Computed properties of Ba4PBr5 (Immm)

This crystal was modelled from Sr4BiBr5 (C2/m) by replacing Bi by P, then replacing Sr by Ba.

How was it computed?
Structure relaxed by HSE06 in the program VASP. Relaxed separately: r2SCAN (VASP) and the machine-learned potential MACE-MPA-0+D3(BJ).

Computing times, on virtual CPUs of a shared Intel Xeon server
Method | k-points | One run
HSE06 (VASP) | 3×2×3 | 4.7 min on 12 CPUs
r2SCAN (VASP) | 6×3×6 | 5.1 min on 4 CPUs
DD-r2SCANH (VASP) | 3×2×3 | 3 min on 16 CPUs
MACE-MPA-0+D3(BJ) | n/a | under 1 s on 1 CPU
One run is the wall time to compute the 10-atom cell from scratch, at fixed geometry with those k-points, plus any analysis of its bands, orbitals and charges, which differs between methods. One run of DD-r2SCANH (VASP) leaves out the run for its permittivity. Semilocal runs correct the energies, forces and stresses of HSE06 (VASP) for a coarse k-mesh, and a single run's time leaves them out.

The formation energy's elemental references include the Br2 molecule and orthorhombic P. The HSE06 k-mesh is coarse, which can put its gap about 0.1 eV off.

What does the calculation predict?
Property | HSE06 | r2SCAN | MACE-MPA-0+D3(BJ)
Band gap (eV) | 2.38 | 1.84 | n/a
Formation energy (eV/atom) | −2.194 | −2.326 | −2.161
Volume per atom (Å³) | 40.16 | 39.92 | 38.55
Bulk modulus (GPa) | n/a | n/a | 24
Harmonic-mean electron mass (m_e) | n/a | 0.526 | n/a

In HSE06 the gap is indirect; the conduction edge is mainly Ba d. The hybrid DD-r2SCANH in the program VASP disagrees on the band gap, giving 3.23 eV. OFR2 in the program VASP has no result, as it failed a test of convergence.

What is known of its stability?
At 0 K, MACE-MPA-0+D3(BJ) finds no imaginary vibration in a supercell of 40 atoms.

Where are the atoms?
data_Ba4PBr5
_symmetry_space_group_name_H-M 'Immm'
_symmetry_Int_Tables_number 71
_cell_length_a 4.871
_cell_length_b 8.869
_cell_length_c 18.593
_cell_angle_alpha 90
_cell_angle_beta 90
_cell_angle_gamma 90
loop_
_atom_site_label
_atom_site_fract_x
_atom_site_fract_y
_atom_site_fract_z
Br1 0 0.5 0
Br2 0 0.2536 0.327
Ba1 0 0 0.1773
Ba2 0.5 0.2388 0
P1 0 0 0